Relaxed structures: C3H12AlN

In C3H12AlN, every C atom was replaced by Si or Ge. Each began in the structure of C3H12AlN, and the atoms and the lattice relaxed within its symmetry.

C3H12AlN (R3m), relaxed in r2SCAN+rVV10 (doubtful):
{"group": "R3m", "cell": {"a": 9.133, "c": 6.508}, "sites": [["Al", "3a", 0, 0, 0.1876], ["C", "9b", 0.176, 0.088, 0.804], ["H", "9b", 0.0987, 0.1974, 0.2437], ["H", "9b", 0.1764, 0.0882, 0.6359], ["H", "18c", 0.115, 0.4252, 0.5255], ["N", "3a", 0, 0, 0.8814]]}

C3H12AlN (R3m), relaxed in rVV10:
{"group": "R3m", "cell": {"a": 9.103, "c": 6.537}, "sites": [["Al", "3a", 0, 0, 0.19], ["C", "9b", 0.1782, 0.0891, 0.8034], ["H", "9b", 0.0993, 0.1987, 0.2451], ["H", "9b", 0.1792, 0.0896, 0.6352], ["H", "18c", 0.1128, 0.4225, 0.5252], ["N", "3a", 0, 0, 0.8809]]}

Si3H12AlN (R3m), unstable to distortion according to a learned potential, relaxed in rVV10:
{"group": "R3m", "cell": {"a": 10.014, "c": 6.714}, "sites": [["Al", "3a", 0, 0, 0.1997], ["H", "9b", 0.0908, 0.1815, 0.254], ["H", "9b", 0.1894, 0.0947, 0.5806], ["H", "18c", 0.0741, 0.3953, 0.5456], ["N", "3a", 0, 0, 0.8922], ["Si", "9b", 0.1989, 0.0994, 0.8013]]}

Ge3H12AlN (R3m), unstable to distortion according to a learned potential, relaxed in rVV10:
{"group": "R3m", "cell": {"a": 10.221, "c": 6.804}, "sites": [["Al", "3a", 0, 0, 0.1963], ["Ge", "9b", 0.2062, 0.1031, 0.7996], ["H", "9b", 0.0886, 0.1773, 0.2588], ["H", "9b", 0.187, 0.0935, 0.5751], ["H", "18c", 0.0682, 0.389, 0.5454], ["N", "3a", 0, 0, 0.9041]]}
